GaAl2BAs4 (R3m)

GaAl2BAs4 was derived from GaAl2BP4 (R3m; itself made from AlP by substitution) by replacing P by As.

We optimised the atoms and lattice with plane-wave r2SCAN in our DFT code, keeping the symmetry. We then ran the hybrid HSE06 (VASP) on the result. For comparison we relaxed it with PBEsol (our DFT code).

Computing times, on virtual CPUs of a shared AMD EPYC server
Method | k-points | One run
r2SCAN (our DFT code) | 8×8×8 | 1.8 min on 1 CPU
r2SCAN (VASP) | 8×8×8 | not given
PBEsol (our DFT code) | 8×8×8 | 68 s on 1 CPU
r2SCAN+SOC (our DFT code) | 8×8×8 | 2.3 min on 2 CPUs
TASK (VASP) | 8×8×8 | not given
DD-RSH-CAM (VASP) | 4×4×4 | not given
HSE06 (VASP) | 8×8×8 | not given
One run is the wall time to compute the 8-atom cell from scratch, at fixed geometry with those k-points, plus any analysis of its bands, orbitals and charges, which differs between methods. HSE06 (VASP) takes its exact exchange from every second k-point along each axis. One run of DD-RSH-CAM (VASP) leaves out the run for its permittivity.

The hardness isn't simulated, but is estimated as 0.151 times the shear modulus, by Teter's empirical rule. In tests on known covalent crystals, that was typically within 20% of the measured hardness, and at times 50% off. It leaves out the hardening of real samples by alloying, dopants and other defects.

The crystal is trigonal, R3m (No. 160, hexagonal axes), with a = 3.864 Å, c = 38.244 Å. Its sites are B 3a (0, 0, 0.5016); Al 3a (0, 0, 0.0002), 3a (0, 0, 0.2462); As 3a (0, 0, 0.0640), 3a (0, 0, 0.8180), 3a (0, 0, 0.5559), 3a (0, 0, 0.3100); Ga 3a (0, 0, 0.7541). Al has 4 As at 2.41 to 2.44 Å; Ga has 4 As at 2.40 to 2.44 Å; B has 4 As at 2.08 to 2.32 Å.

At 0 K, PBEsol finds no imaginary vibration at the zone centre.

Property | Method and value
Band gap (eV) | r2SCAN gives 0.51, HSE06 gives 1.03, PBEsol gives 0.24
Formation energy (eV/atom) | r2SCAN gives −0.295, PBEsol gives −0.146
Volume per atom (Å³) | r2SCAN gives 20.61, PBEsol gives 20.47
Bulk modulus (GPa) | PBEsol gives 79
Vickers hardness estimate (GPa) | PBEsol gives 6.9
Harmonic-mean electron mass (m_e) | r2SCAN gives 0.118

In r2SCAN the gap is direct; the valence edge is mainly As p; the conduction edge is mainly B s and As s. The tight-binding model GFN1-xTB disagrees on the Vickers hardness estimate, giving 4.5 GPa.